Relaxed structures: Ti2NbN3

Shear strain was applied to Ti2NbN3 between [010] and [100]. The strain is the decrease of the right angle between them, in hundredths of a radian. Indices refer to the conventional cell of the ordered crystal (P-1). On the cubic axes of the simpler crystal in which Ti and Nb aren't told apart, [010] is of the type <211> and [100] is of the type <110>. Only the atoms relaxed in the strained cells.

Ti2NbN3 (C2/m), +1.2% shear strain between [010] and [100], relaxed in LDA:
{"group": "P-1", "cell": {"a": 2.996, "b": 5.192, "c": 7.922, "alpha": 108.87, "beta": 100.67, "gamma": 90.69}, "sites": [["N", "1a", 0, 0, 0], ["N", "1e", 0.5, 0.5, 0], ["N", "2i", 0.1712, 0.512, 0.3418], ["N", "2i", 0.3316, 0.0059, 0.6648], ["Nb", "2i", 0.4149, 0.7451, 0.8296], ["Ti", "2i", 0.0848, 0.7479, 0.1677], ["Ti", "2i", 0.25, 0.2468, 0.4994]]}

Ti2NbN3 (C2/m), +2.4% shear strain between [010] and [100], relaxed in LDA:
{"group": "P-1", "cell": {"a": 2.997, "b": 5.193, "c": 7.916, "alpha": 108.75, "beta": 100.45, "gamma": 91.38}, "sites": [["N", "1a", 0, 0, 0], ["N", "1e", 0.5, 0.5, 0], ["N", "2i", 0.1716, 0.512, 0.3418], ["N", "2i", 0.3308, 0.0059, 0.6648], ["Nb", "2i", 0.4149, 0.745, 0.8296], ["Ti", "2i", 0.0857, 0.7477, 0.1677], ["Ti", "2i", 0.2503, 0.2467, 0.4993]]}

Ti2NbN3 (C2/m), +3.6% shear strain between [010] and [100], relaxed in LDA:
{"group": "P-1", "cell": {"a": 2.997, "b": 5.193, "c": 7.911, "alpha": 108.63, "beta": 100.23, "gamma": 92.06}, "sites": [["N", "1a", 0, 0, 0], ["N", "1e", 0.5, 0.5, 0], ["N", "2i", 0.1719, 0.512, 0.3419], ["N", "2i", 0.33, 0.006, 0.6649], ["Nb", "2i", 0.415, 0.745, 0.8296], ["Ti", "2i", 0.0868, 0.7475, 0.1676], ["Ti", "2i", 0.2505, 0.2466, 0.4992]]}
